Relaxed structures from a DFT study of Hf on Si's site in Si (Fd-3m)

They can include metastable forms and reference structures, such as a clean host or a free molecule. Learned potentials proposed many of the starting structures, and made any amorphous part.

A periodic cell (HfSi53), relaxed in r2SCAN:
54
Lattice="8.1665 -8.1665 0 8.1665 0 8.1665 0 -8.1665 8.1665" pbc="T T T"
Hf 8.375 -7.961 1.213
Si 4.765 -3.403 2.042
Si 7.405 -5.842 2.14
Si 2.327 -0.766 2.141
Si 8.912 -10.21 3.401
Si 6.123 -7.418 3.401
Si 3.4 -4.766 3.414
Si 7.528 -8.803 4.716
Si 4.712 -6.138 4.807
Si 10.234 -6.1 4.752
Si 2.028 -3.454 4.808
Si 7.488 -3.39 4.771
Si 4.777 -0.678 4.77
Si 6.156 -10.175 6.082
Si 11.568 -10.215 6.119
Si 8.873 -7.459 6.111
Si 6.116 -4.765 6.119
Si 8.857 -13.01 6.197
Si 3.321 -7.473 6.197
Si 7.427 -0.74 7.249
Si 7.508 -11.546 7.445
Si 4.786 -8.824 7.445
Si 10.221 -8.836 7.467
Si 7.497 -6.112 7.467
Si 12.944 -6.106 7.457
Si 4.709 -3.456 7.48
Si 10.228 -3.39 7.457
Si 1.803 -6.358 7.677
Si 11.482 -13.017 8.807
Si 6.091 -12.857 8.802
Si 3.478 -10.243 8.802
Si 8.857 -10.194 8.833
Si 14.284 -10.215 8.75
Si 6.138 -7.475 8.833
Si 11.585 -7.462 8.821
Si 8.87 -4.747 8.821
Si 10.24 -11.552 10.172
Si 7.497 -8.836 10.19
Si 12.973 -8.814 10.155
Si 4.78 -6.093 10.172
Si 10.22 -6.111 10.188
Si 7.517 -3.359 10.154
Si 14.32 -12.895 11.528
Si 11.604 -10.178 11.528
Si 11.659 -15.604 11.616
Si 8.897 -12.841 11.618
Si 6.137 -10.196 11.563
Si 8.858 -7.474 11.553
Si 12.962 -11.537 12.886
Si 10.239 -8.83 12.897
Si 7.501 -6.094 12.896
Si 14.27 -15.617 14.226
Si 8.884 -10.23 14.226
Si 11.603 -12.898 14.266

A periodic cell (HfSi53, charge +2), relaxed in r2SCAN:
54
Lattice="8.1665 -8.1665 0 8.1665 0 8.1665 0 -8.1665 8.1665" pbc="T T T"
Hf 8.847 -7.498 1.537
Si 4.761 -3.399 2.109
Si 7.086 -5.721 2.165
Si 2.455 -1.093 2.178
Si 8.857 -10.279 3.371
Si 6.057 -7.473 3.369
Si 3.37 -4.797 3.407
Si 7.534 -8.799 4.662
Si 10.164 -6.174 4.657
Si 4.714 -6.116 4.817
Si 2.053 -3.456 4.82
Si 7.478 -3.349 4.814
Si 4.822 -0.689 4.819
Si 6.15 -10.184 6.006
Si 11.578 -10.213 6.117
Si 8.85 -7.485 6.089
Si 6.122 -4.757 6.115
Si 8.839 -12.989 6.184
Si 3.344 -7.49 6.183
Si 7.511 -11.496 7.409
Si 4.837 -8.821 7.407
Si 10.209 -8.842 7.446
Si 7.492 -6.126 7.445
Si 12.862 -6.142 7.409
Si 10.19 -3.477 7.405
Si 4.767 -3.402 7.474
Si 1.936 -6.229 7.642
Si 7.593 -0.583 7.632
Si 5.997 -12.797 8.643
Si 3.53 -10.332 8.636
Si 11.567 -12.934 8.819
Si 8.848 -10.18 8.823
Si 14.299 -10.204 8.82
Si 6.154 -7.488 8.822
Si 11.548 -7.481 8.824
Si 8.852 -4.788 8.823
Si 10.223 -11.536 10.157
Si 12.905 -8.856 10.159
Si 7.507 -8.827 10.191
Si 4.799 -6.113 10.156
Si 10.194 -6.141 10.191
Si 7.478 -3.434 10.16
Si 11.643 -15.664 11.532
Si 8.841 -12.863 11.53
Si 14.308 -12.946 11.56
Si 6.162 -10.172 11.569
Si 11.557 -10.192 11.558
Si 8.851 -7.484 11.58
Si 12.932 -11.568 12.864
Si 10.208 -8.842 12.933
Si 7.492 -6.129 12.934
Si 11.547 -12.957 14.167
Si 8.859 -10.154 14.344
Si 14.352 -15.644 14.351

A periodic cell (HfSi53, charge -2), relaxed in r2SCAN:
54
Lattice="8.1665 -8.1665 0 8.1665 0 8.1665 0 -8.1665 8.1665" pbc="T T T"
Si 7.479 -6.193 1.979
Si 4.731 -3.446 2.05
Si 1.991 -0.671 2.021
Si 6.102 -7.441 3.445
Si 3.37 -4.8 3.438
Si 8.895 -10.23 3.454
Si 10.198 -6.18 4.71
Si 7.468 -8.86 4.751
Si 4.677 -6.165 4.844
Si 2.011 -3.49 4.842
Si 7.448 -3.374 4.833
Si 4.83 -0.756 4.84
Si 6.095 -10.228 6.107
Si 8.834 -7.503 6.113
Si 8.793 -13.07 6.182
Si 11.574 -10.263 6.165
Si 3.249 -7.541 6.183
Si 6.081 -4.773 6.16
Si 7.451 -11.607 7.449
Si 12.924 -6.121 7.431
Si 10.207 -3.403 7.445
Si 4.712 -8.878 7.462
Si 10.2 -8.857 7.471
Si 1.452 -6.707 7.541
Si 7.472 -6.141 7.48
Si 7.775 -0.376 7.462
Si 4.861 -3.321 7.563
Si 11.497 -12.931 8.616
Si 8.802 -10.221 8.806
Si 14.496 -10.006 8.769
Si 6.091 -7.526 8.825
Si 11.576 -7.483 8.822
Si 8.845 -4.758 8.827
Si 6.1 -12.947 8.858
Si 3.382 -10.233 8.877
Hf 10.106 -14.407 10.086
Si 10.187 -11.511 10.12
Si 7.451 -8.876 10.175
Si 12.994 -8.812 10.166
Si 4.776 -6.16 10.154
Si 10.195 -6.139 10.185
Si 7.519 -3.338 10.17
Si 14.272 -12.902 11.472
Si 11.593 -10.21 11.473
Si 8.818 -7.509 11.537
Si 11.71 -15.779 11.64
Si 8.744 -12.789 11.575
Si 6.119 -10.249 11.562
Si 10.217 -8.891 12.843
Si 7.44 -6.104 12.84
Si 12.915 -11.571 12.858
Si 11.545 -12.94 14.226
Si 14.334 -15.642 14.275
Si 8.853 -10.166 14.285

A periodic cell (HfSi53, charge -2, atomic moments summing to 0.7 μB), relaxed in r2SCAN:
54
Lattice="8.1665 -8.1665 0 8.1665 0 8.1665 0 -8.1665 8.1665" pbc="T T T"
Si 7.469 -6.18 1.988
Si 4.721 -3.446 2.047
Si 2.008 -0.706 1.991
Si 3.368 -4.797 3.439
Si 8.899 -10.224 3.455
Si 6.105 -7.436 3.458
Si 7.475 -8.859 4.758
Si 4.673 -6.158 4.848
Si 10.168 -6.151 4.774
Si 2.009 -3.486 4.846
Si 7.434 -3.355 4.806
Si 4.807 -0.717 4.81
Si 6.104 -10.228 6.108
Si 11.574 -10.241 6.149
Si 8.829 -7.51 6.133
Si 6.088 -4.761 6.148
Si 8.787 -13.075 6.174
Si 3.248 -7.549 6.174
Si 12.927 -6.128 7.436
Si 10.202 -3.412 7.431
Si 7.449 -11.616 7.46
Si 4.712 -8.887 7.459
Si 10.203 -8.864 7.482
Si 1.457 -6.701 7.542
Si 7.47 -6.134 7.479
Si 4.876 -3.292 7.544
Si 7.782 -0.384 7.461
Si 11.573 -12.924 8.622
Si 8.814 -10.239 8.817
Si 14.502 -9.997 8.781
Si 6.093 -7.522 8.812
Si 11.577 -7.485 8.829
Si 8.845 -4.757 8.828
Si 6.092 -12.954 8.862
Si 3.378 -10.252 8.856
Hf 10.089 -14.414 10.061
Si 10.204 -11.564 10.13
Si 4.779 -6.12 10.125
Si 7.457 -8.875 10.169
Si 12.992 -8.812 10.178
Si 10.194 -6.136 10.189
Si 7.523 -3.337 10.177
Si 14.275 -12.902 11.481
Si 6.093 -10.226 11.542
Si 11.591 -10.227 11.478
Si 8.82 -7.511 11.534
Si 11.652 -15.751 11.616
Si 8.757 -12.853 11.635
Si 10.217 -8.898 12.838
Si 7.436 -6.109 12.84
Si 12.923 -11.576 12.874
Si 11.557 -12.942 14.238
Si 14.331 -15.646 14.277
Si 8.848 -10.173 14.276

A periodic cell (HfSi53, charge -1, atomic moments summing to 0.4 μB), relaxed in r2SCAN:
54
Lattice="8.1665 -8.1665 0 8.1665 0 8.1665 0 -8.1665 8.1665" pbc="T T T"
Si 7.45 -6.158 2.021
Si 4.724 -3.446 2.046
Si 2.017 -0.713 2.036
Si 3.368 -4.8 3.437
Si 8.895 -10.238 3.469
Si 6.095 -7.439 3.466
Si 10.201 -6.144 4.727
Si 7.474 -8.858 4.757
Si 7.426 -3.372 4.821
Si 4.807 -0.75 4.823
Si 4.66 -6.162 4.854
Si 2.006 -3.506 4.854
Si 6.106 -10.222 6.12
Si 8.838 -7.496 6.114
Si 8.778 -13.093 6.177
Si 11.557 -10.252 6.158
Si 3.235 -7.551 6.178
Si 6.082 -4.78 6.157
Si 12.932 -6.127 7.436
Si 10.203 -3.398 7.443
Si 7.75 -0.414 7.401
Si 7.455 -11.62 7.459
Si 4.708 -8.873 7.463
Si 10.198 -8.854 7.483
Si 1.414 -6.745 7.513
Si 7.477 -6.137 7.485
Si 4.874 -3.295 7.534
Si 11.571 -12.913 8.651
Si 8.816 -10.24 8.818
Si 14.499 -9.999 8.775
Si 6.088 -7.515 8.824
Si 11.579 -7.48 8.825
Si 8.85 -4.755 8.827
Si 6.095 -12.947 8.863
Si 3.387 -10.237 8.869
Hf 10.058 -14.448 10.019
Si 10.218 -11.542 10.154
Si 7.46 -8.872 10.168
Si 13 -8.803 10.168
Si 4.779 -6.121 10.167
Si 10.195 -6.138 10.185
Si 7.53 -3.33 10.167
Si 14.287 -12.887 11.478
Si 6.107 -10.236 11.546
Si 11.609 -10.208 11.481
Si 8.822 -7.508 11.535
Si 11.691 -15.748 11.625
Si 8.758 -12.81 11.605
Si 10.224 -8.896 12.833
Si 7.434 -6.106 12.831
Si 12.931 -11.565 12.87
Si 11.565 -12.928 14.242
Si 14.317 -15.645 14.251
Si 8.854 -10.183 14.253

A periodic cell (HfSi53, charge +1, atomic moments summing to 0.6 μB), relaxed in r2SCAN:
54
Lattice="8.1665 -8.1665 0 8.1665 0 8.1665 0 -8.1665 8.1665" pbc="T T T"
Hf 8.455 -7.876 1.273
Si 4.764 -3.402 2.059
Si 7.293 -5.793 2.179
Si 2.374 -0.873 2.176
Si 8.892 -10.233 3.403
Si 6.097 -7.438 3.404
Si 3.391 -4.774 3.407
Si 7.527 -8.803 4.717
Si 10.225 -6.11 4.738
Si 4.708 -6.125 4.82
Si 2.04 -3.457 4.82
Si 7.48 -3.385 4.775
Si 4.783 -0.685 4.776
Si 6.151 -10.18 6.068
Si 11.574 -10.214 6.121
Si 8.872 -7.46 6.104
Si 6.118 -4.759 6.122
Si 8.854 -13.012 6.192
Si 3.319 -7.476 6.193
Si 7.46 -0.711 7.311
Si 7.513 -11.535 7.436
Si 4.797 -8.818 7.436
Si 12.923 -6.116 7.441
Si 10.218 -3.413 7.44
Si 10.219 -8.835 7.461
Si 7.497 -6.113 7.462
Si 4.728 -3.437 7.488
Si 1.834 -6.328 7.685
Si 3.489 -10.265 8.75
Si 11.505 -12.993 8.811
Si 6.068 -12.844 8.751
Si 8.858 -10.19 8.826
Si 14.299 -10.201 8.772
Si 6.142 -7.474 8.826
Si 11.577 -7.465 8.817
Si 8.867 -4.756 8.818
Si 10.239 -11.544 10.165
Si 7.501 -8.832 10.183
Si 12.955 -8.819 10.157
Si 4.788 -6.094 10.165
Si 10.213 -6.119 10.186
Si 7.512 -3.378 10.157
Si 14.318 -12.906 11.534
Si 11.594 -10.18 11.534
Si 11.655 -15.609 11.591
Si 8.894 -12.845 11.591
Si 6.145 -10.188 11.554
Si 8.855 -7.477 11.553
Si 12.958 -11.541 12.878
Si 10.232 -8.83 12.901
Si 7.502 -6.101 12.901
Si 14.284 -15.623 14.241
Si 11.596 -12.905 14.242
Si 8.88 -10.219 14.238

A periodic cell (HfSi53, charge +2), relaxed in r2SCAN:
54
Lattice="8.1665 -8.1665 0 8.1665 0 8.1665 0 -8.1665 8.1665" pbc="T T T"
Si 7.476 -6.194 1.979
Si 4.792 -3.509 2.105
Si 2.004 -0.719 2.255
Si 6.109 -7.545 3.359
Si 3.33 -4.801 3.412
Si 8.763 -10.276 3.472
Si 4.77 -6.117 4.719
Si 7.392 -3.492 4.718
Si 7.427 -8.862 4.793
Si 10.153 -6.14 4.795
Si 2.001 -3.436 4.789
Si 4.714 -0.725 4.79
Si 8.767 -12.904 6.122
Si 6.032 -10.201 6.136
Si 11.503 -10.227 6.141
Si 8.785 -7.497 6.145
Si 3.376 -7.421 6.1
Si 6.063 -4.786 6.16
Si 7.423 -11.536 7.477
Si 10.145 -8.861 7.488
Si 4.707 -8.829 7.523
Si 7.428 -6.145 7.504
Si 12.821 -6.138 7.476
Si 4.689 -3.417 7.489
Si 10.12 -3.423 7.524
Si 1.902 -6.005 7.581
Si 7.264 -0.635 7.572
Hf 1.638 -8.549 7.867
Si 6.116 -12.999 8.765
Si 11.532 -12.908 8.883
Si 3.424 -10.3 8.905
Si 14.181 -10.261 8.884
Si 8.786 -10.206 8.856
Si 6.064 -7.472 8.896
Si 11.489 -7.5 8.855
Si 8.757 -4.78 8.893
Si 10.151 -11.55 10.214
Si 7.436 -8.855 10.217
Si 12.837 -8.862 10.213
Si 4.698 -6.121 10.24
Si 10.139 -6.15 10.217
Si 7.406 -3.417 10.238
Si 8.835 -12.996 11.52
Si 11.562 -15.651 11.641
Si 14.216 -12.932 11.605
Si 6.086 -10.214 11.576
Si 11.501 -10.212 11.601
Si 8.758 -7.474 11.596
Si 12.857 -11.566 12.949
Si 10.132 -8.841 12.941
Si 7.407 -6.124 12.96
Si 14.181 -15.652 14.282
Si 11.492 -12.91 14.301
Si 8.723 -10.268 14.25

A periodic cell (HfSi53, charge +1, atomic moments summing to 0.6 μB), relaxed in r2SCAN:
54
Lattice="8.1665 -8.1665 0 8.1665 0 8.1665 0 -8.1665 8.1665" pbc="T T T"
Si 4.788 -3.4 2.045
Si 7.155 -5.891 2.19
Si 2.267 -1.016 2.173
Si 8.824 -10.294 3.422
Si 6.055 -7.525 3.419
Si 3.407 -4.779 3.377
Si 7.5 -8.848 4.722
Si 10.183 -6.164 4.691
Si 4.756 -6.115 4.772
Si 2.068 -3.429 4.768
Si 7.505 -3.33 4.814
Si 4.841 -0.679 4.804
Si 8.846 -12.925 6.082
Si 6.128 -10.216 6.066
Si 11.591 -10.207 6.104
Si 3.42 -7.496 6.089
Si 8.848 -7.501 6.094
Si 6.143 -4.754 6.107
Si 7.512 -11.541 7.427
Si 4.799 -8.839 7.43
Si 10.221 -8.85 7.449
Si 2.062 -6.11 7.364
Si 7.499 -6.129 7.448
Si 12.909 -6.137 7.425
Si 10.213 -3.439 7.426
Si 4.826 -3.354 7.464
Si 7.696 -0.481 7.658
Si 6.067 -12.859 8.723
Si 3.489 -10.286 8.732
Si 11.593 -12.92 8.757
Si 8.855 -10.203 8.813
Si 14.372 -10.146 8.81
Si 6.143 -7.495 8.811
Si 11.569 -7.484 8.817
Si 8.861 -4.778 8.815
Hf 9.201 -15.297 9.472
Si 10.217 -11.583 10.142
Si 4.761 -6.135 10.141
Si 12.922 -8.863 10.156
Si 7.508 -8.84 10.177
Si 10.215 -6.13 10.176
Si 7.485 -3.429 10.16
Si 14.286 -12.952 11.527
Si 11.567 -10.225 11.53
Si 8.864 -7.485 11.547
Si 11.622 -15.685 11.552
Si 8.832 -12.883 11.557
Si 6.16 -10.189 11.555
Si 12.934 -11.583 12.872
Si 10.225 -8.852 12.895
Si 7.493 -6.126 12.892
Si 11.562 -12.953 14.206
Si 14.385 -15.64 14.343
Si 8.878 -10.122 14.351

A periodic cell (HfSi127), relaxed in r2SCAN:
128
Lattice="10.8887 -10.8887 0 10.8887 0 10.8887 0 -10.8887 10.8887" pbc="T T T"
Hf 11.108 -10.671 1.169
Si 10.113 -8.573 2.144
Si 7.447 -6.105 2.053
Si 4.785 -3.442 2.053
Si 2.318 -0.776 2.143
Si 11.617 -12.932 3.404
Si 8.844 -10.159 3.404
Si 6.106 -7.491 3.415
Si 3.397 -4.782 3.415
Si 10.231 -11.546 4.737
Si 7.454 -8.848 4.793
Si 12.933 -8.845 4.777
Si 4.743 -6.146 4.788
Si 10.197 -6.099 4.806
Si 2.04 -3.434 4.793
Si 7.474 -3.415 4.771
Si 4.79 -0.691 4.806
Si 8.859 -12.918 6.101
Si 14.286 -12.94 6.141
Si 11.573 -10.204 6.133
Si 8.837 -7.491 6.141
Si 6.111 -4.778 6.135
Si 11.564 -15.687 6.158
Si 6.09 -10.213 6.158
Si 3.381 -7.508 6.155
Si 10.207 -14.285 7.474
Si 7.492 -11.57 7.474
Si 12.926 -11.573 7.493
Si 4.703 -8.88 7.539
Si 10.205 -8.851 7.493
Si 15.65 -8.847 7.488
Si 2.009 -6.185 7.538
Si 7.457 -6.146 7.499
Si 12.93 -6.127 7.488
Si 4.742 -3.431 7.5
Si 10.194 -3.439 7.463
Si 7.449 -0.694 7.463
Si 8.846 -15.644 8.839
Si 6.132 -12.93 8.839
Si 16.993 -12.942 8.847
Si 8.835 -4.784 8.847
Si 11.56 -18.463 8.934
Si 14.269 -15.687 8.864
Si 11.564 -12.936 8.852
Si 3.313 -10.216 8.934
Si 8.841 -10.213 8.852
Si 14.289 -10.209 8.851
Si 6.09 -7.508 8.864
Si 11.568 -7.488 8.851
Si 10.12 -0.769 9.954
Si 10.204 -17.009 10.195
Si 7.486 -14.291 10.205
Si 12.92 -14.303 10.211
Si 4.768 -11.573 10.195
Si 10.205 -11.572 10.209
Si 15.644 -11.575 10.21
Si 7.474 -8.857 10.211
Si 12.926 -8.851 10.209
Si 18.362 -8.848 10.2
Si 4.703 -6.186 10.235
Si 10.202 -6.133 10.21
Si 15.65 -6.127 10.207
Si 7.45 -3.438 10.198
Si 12.93 -3.416 10.201
Si 1.82 -9.066 10.411
Si 8.775 -18.304 11.544
Si 3.474 -13.003 11.544
Si 19.726 -12.939 11.505
Si 14.2 -18.465 11.566
Si 6.124 -15.654 11.566
Si 11.558 -15.659 11.578
Si 16.976 -15.689 11.567
Si 8.844 -12.934 11.574
Si 14.284 -12.938 11.571
Si 6.118 -10.22 11.578
Si 11.565 -10.212 11.573
Si 17.008 -10.206 11.564
Si 8.839 -7.494 11.571
Si 14.288 -7.489 11.57
Si 11.572 -4.769 11.564
Si 12.939 -17.01 12.928
Si 10.201 -14.295 12.935
Si 15.66 -14.286 12.925
Si 7.483 -11.576 12.934
Si 12.926 -11.574 12.931
Si 18.4 -11.553 12.902
Si 10.203 -8.851 12.931
Si 15.645 -8.852 12.93
Si 4.766 -8.839 12.927
Si 7.491 -6.117 12.925
Si 12.925 -6.132 12.931
Si 10.224 -3.377 12.902
Si 17.019 -18.367 14.288
Si 8.84 -15.654 14.3
Si 14.299 -15.647 14.289
Si 19.746 -15.631 14.278
Si 6.124 -12.937 14.3
Si 11.564 -12.934 14.295
Si 17.034 -12.92 14.278
Si 8.843 -10.213 14.295
Si 14.284 -10.212 14.295
Si 11.565 -7.492 14.295
Si 14.371 -21.072 14.369
Si 11.595 -18.295 14.37
Si 15.657 -17.009 15.648
Si 12.93 -14.294 15.648
Si 18.381 -14.285 15.642
Si 15.66 -11.57 15.642
Si 7.483 -8.847 15.648
Si 10.207 -6.117 15.642
Si 10.2 -11.577 15.653
Si 12.92 -8.857 15.659
Si 17.014 -21.094 17.019
Si 14.297 -18.369 17.018
Si 19.734 -18.368 17.003
Si 11.572 -15.652 17.019
Si 17.018 -15.648 17.009
Si 8.838 -12.939 17.013
Si 14.297 -12.932 17.003
Si 11.558 -10.219 17.02
Si 18.376 -17.01 18.367
Si 15.656 -14.29 18.367
Si 12.939 -11.575 18.366
Si 10.202 -8.838 18.365
Si 19.669 -21.08 19.664
Si 17.01 -18.37 19.732
Si 14.297 -15.656 19.731
Si 11.587 -12.997 19.664

A periodic cell (HfSi127, charge +2), relaxed in r2SCAN:
128
Lattice="10.8887 -10.8887 0 10.8887 0 10.8887 0 -10.8887 10.8887" pbc="T T T"
Hf 11.564 -10.217 1.399
Si 7.439 -6.078 2.084
Si 4.811 -3.449 2.084
Si 9.848 -8.485 2.22
Si 2.407 -1.045 2.225
Si 11.559 -12.976 3.417
Si 8.801 -10.216 3.417
Si 6.104 -7.488 3.418
Si 3.4 -4.785 3.418
Si 10.228 -11.548 4.76
Si 12.909 -8.87 4.758
Si 7.451 -8.825 4.815
Si 4.753 -6.136 4.805
Si 10.186 -6.092 4.814
Si 2.064 -3.437 4.815
Si 7.498 -3.391 4.805
Si 4.798 -0.703 4.815
Si 8.849 -12.928 6.106
Si 11.569 -10.209 6.141
Si 6.125 -4.764 6.138
Si 11.563 -15.679 6.162
Si 14.294 -12.933 6.152
Si 6.098 -10.215 6.162
Si 3.391 -7.498 6.162
Si 8.845 -7.484 6.151
Si 10.213 -14.275 7.479
Si 7.502 -11.565 7.478
Si 12.929 -11.569 7.503
Si 15.635 -8.853 7.478
Si 4.741 -8.849 7.538
Si 10.209 -8.848 7.503
Si 2.04 -6.148 7.538
Si 7.48 -6.119 7.511
Si 12.925 -6.143 7.478
Si 4.77 -3.409 7.512
Si 10.209 -3.381 7.536
Si 7.509 -0.679 7.538
Si 8.843 -15.628 8.834
Si 6.148 -12.934 8.834
Si 11.568 -18.404 8.914
Si 14.291 -15.655 8.868
Si 11.569 -12.931 8.858
Si 17.016 -12.932 8.868
Si 3.373 -10.208 8.915
Si 8.847 -10.209 8.857
Si 14.291 -10.209 8.858
Si 6.122 -7.486 8.868
Si 11.569 -7.486 8.859
Si 8.846 -4.761 8.868
Si 10.22 -16.963 10.194
Si 7.497 -14.28 10.214
Si 12.934 -14.285 10.22
Si 4.814 -11.557 10.194
Si 10.212 -11.566 10.214
Si 15.647 -11.573 10.22
Si 12.926 -8.852 10.215
Si 18.325 -8.857 10.194
Si 7.493 -8.844 10.219
Si 4.77 -6.12 10.228
Si 10.205 -6.13 10.22
Si 15.641 -6.137 10.213
Si 12.921 -3.454 10.193
Si 7.48 -3.409 10.23
Si 1.981 -8.906 10.335
Si 10.264 -0.628 10.326
Si 8.723 -18.249 11.463
Si 6.124 -15.653 11.545
Si 3.527 -13.054 11.461
Si 14.295 -18.372 11.577
Si 17.013 -15.654 11.593
Si 11.568 -15.633 11.587
Si 8.854 -12.924 11.581
Si 14.289 -12.928 11.588
Si 19.732 -12.935 11.579
Si 6.145 -10.21 11.587
Si 11.569 -10.209 11.583
Si 16.994 -10.207 11.587
Si 8.85 -7.489 11.588
Si 14.284 -7.493 11.581
Si 11.57 -4.783 11.587
Si 12.948 -16.987 12.93
Si 10.211 -14.275 12.947
Si 15.65 -14.289 12.945
Si 7.503 -11.566 12.947
Si 12.928 -11.567 12.945
Si 18.349 -11.584 12.931
Si 10.211 -8.85 12.945
Si 15.636 -8.85 12.947
Si 4.791 -8.83 12.929
Si 7.489 -6.128 12.945
Si 12.927 -6.141 12.947
Si 10.193 -3.43 12.931
Si 14.337 -21.087 14.303
Si 17.028 -18.377 14.319
Si 11.581 -18.331 14.302
Si 19.737 -15.668 14.319
Si 8.85 -15.631 14.306
Si 14.29 -15.638 14.319
Si 6.147 -12.928 14.306
Si 11.57 -12.921 14.314
Si 16.999 -12.929 14.319
Si 8.857 -10.208 14.315
Si 14.281 -10.209 14.315
Si 11.569 -7.496 14.315
Si 15.656 -17.01 15.656
Si 12.928 -14.277 15.676
Si 18.37 -14.297 15.656
Si 10.214 -11.564 15.68
Si 15.638 -11.567 15.676
Si 7.501 -8.85 15.677
Si 12.925 -8.852 15.68
Si 10.21 -6.14 15.676
Si 14.287 -18.38 16.994
Si 19.744 -18.384 17.049
Si 17.013 -15.654 17.027
Si 11.575 -15.629 17.049
Si 8.86 -12.918 17.05
Si 14.282 -12.921 17.048
Si 11.569 -10.209 17.049
Si 17.039 -21.092 17.05
Si 18.374 -17.014 18.383
Si 15.652 -14.292 18.383
Si 12.925 -11.562 18.418
Si 10.215 -8.853 18.418
Si 16.988 -18.373 19.721
Si 14.294 -15.679 19.721
Si 19.764 -21.096 19.801
Si 11.572 -12.904 19.798

A periodic cell (HfSi127, charge +1, atomic moments summing to 0.5 μB), relaxed in r2SCAN:
128
Lattice="10.8887 -10.8887 0 10.8887 0 10.8887 0 -10.8887 10.8887" pbc="T T T"
Hf 11.164 -10.612 1.205
Si 7.444 -6.101 2.067
Si 4.788 -3.445 2.067
Si 10.05 -8.547 2.18
Si 2.342 -0.839 2.178
Si 11.604 -12.945 3.414
Si 8.83 -10.172 3.415
Si 6.104 -7.493 3.417
Si 3.395 -4.784 3.417
Si 10.227 -11.55 4.751
Si 7.45 -8.841 4.809
Si 12.93 -8.848 4.784
Si 4.742 -6.146 4.798
Si 10.192 -6.097 4.816
Si 2.048 -3.438 4.809
Si 7.477 -3.411 4.783
Si 4.793 -0.696 4.816
Si 8.854 -12.923 6.109
Si 14.29 -12.94 6.149
Si 11.571 -10.206 6.137
Si 8.837 -7.487 6.149
Si 6.112 -4.777 6.137
Si 11.564 -15.689 6.165
Si 6.088 -10.213 6.165
Si 3.38 -7.509 6.159
Si 10.207 -14.286 7.482
Si 7.491 -11.571 7.482
Si 12.926 -11.574 7.5
Si 4.705 -8.875 7.549
Si 10.204 -8.852 7.5
Si 15.647 -8.85 7.492
Si 2.014 -6.183 7.548
Si 7.458 -6.14 7.511
Si 12.928 -6.131 7.492
Si 4.748 -3.431 7.511
Si 10.193 -3.433 7.48
Si 7.456 -0.695 7.48
Si 8.844 -15.644 8.841
Si 6.133 -12.933 8.841
Si 11.561 -18.458 8.938
Si 14.273 -15.684 8.87
Si 11.564 -12.937 8.855
Si 16.997 -12.942 8.856
Si 3.318 -10.215 8.938
Si 8.841 -10.213 8.855
Si 14.288 -10.211 8.855
Si 6.093 -7.504 8.87
Si 11.566 -7.489 8.855
Si 8.835 -4.78 8.856
Si 10.136 -0.755 10.007
Si 10.206 -17.002 10.202
Si 7.487 -14.29 10.213
Si 12.922 -14.3 10.218
Si 4.775 -11.571 10.202
Si 10.205 -11.572 10.214
Si 15.642 -11.577 10.217
Si 7.477 -8.855 10.218
Si 12.925 -8.852 10.215
Si 18.35 -8.853 10.204
Si 4.714 -6.175 10.244
Si 10.201 -6.135 10.217
Si 15.647 -6.131 10.213
Si 7.455 -3.433 10.214
Si 12.926 -3.429 10.204
Si 1.846 -9.04 10.421
Si 8.763 -18.297 11.527
Si 3.481 -13.015 11.527
Si 19.729 -12.937 11.526
Si 14.217 -18.448 11.577
Si 6.122 -15.655 11.564
Si 11.56 -15.655 11.583
Si 16.982 -15.684 11.578
Si 8.845 -12.932 11.577
Si 14.283 -12.938 11.578
Si 6.122 -10.218 11.583
Si 11.564 -10.213 11.576
Si 17.002 -10.209 11.572
Si 8.84 -7.494 11.578
Si 14.286 -7.492 11.574
Si 11.569 -4.775 11.572
Si 12.94 -17.003 12.936
Si 10.202 -14.292 12.941
Si 15.657 -14.287 12.936
Si 7.486 -11.575 12.941
Si 12.925 -11.574 12.938
Si 18.388 -11.558 12.915
Si 10.203 -8.853 12.938
Si 15.64 -8.854 12.939
Si 4.773 -8.837 12.936
Si 7.49 -6.12 12.936
Si 12.924 -6.137 12.939
Si 10.219 -3.389 12.915
Si 17.021 -18.369 14.301
Si 8.842 -15.651 14.303
Si 14.297 -15.644 14.301
Si 19.743 -15.639 14.29
Si 6.127 -12.935 14.303
Si 11.564 -12.934 14.301
Si 17.027 -12.923 14.29
Si 8.844 -10.213 14.301
Si 14.282 -10.214 14.302
Si 11.564 -7.495 14.302
Si 14.368 -21.072 14.364
Si 11.596 -18.299 14.364
Si 15.656 -17.01 15.656
Si 12.929 -14.29 15.661
Si 18.377 -14.289 15.651
Si 10.201 -11.576 15.661
Si 15.655 -11.569 15.654
Si 12.918 -8.859 15.668
Si 7.488 -8.848 15.661
Si 10.208 -6.123 15.654
Si 17.017 -21.094 17.028
Si 14.296 -18.371 17.021
Si 19.737 -18.371 17.016
Si 17.015 -15.65 17.017
Si 11.572 -15.649 17.028
Si 8.841 -12.936 17.021
Si 14.295 -12.929 17.016
Si 11.557 -10.22 17.027
Si 18.374 -17.013 18.376
Si 15.653 -14.292 18.376
Si 12.935 -11.573 18.381
Si 10.204 -8.843 18.381
Si 19.679 -21.084 19.686
Si 17.004 -18.372 19.734
Si 14.296 -15.664 19.733
Si 11.584 -12.989 19.685
